Relaxed structures: LaB6

In LaB6 at 2.5 GPa, every La atom was replaced by Nd or Gd. Each began in the structure of LaB6, and the atoms and the lattice relaxed at 2.5 GPa within its symmetry.

NdB6 (Pm-3m), at 2.5 GPa, spin-polarized, relaxed in PBEsol (VASP):
{"group": "Pm-3m", "cell": {"a": 4.085}, "sites": [["B", "6f", 0.1992, 0.5, 0.5], ["Nd", "1a", 0, 0, 0]]}

GdB6 (Pm-3m), at 2.5 GPa, spin-polarized, relaxed in PBEsol (VASP):
{"group": "Pm-3m", "cell": {"a": 4.07}, "sites": [["B", "6f", 0.1987, 0.5, 0.5], ["Gd", "1a", 0, 0, 0]]}
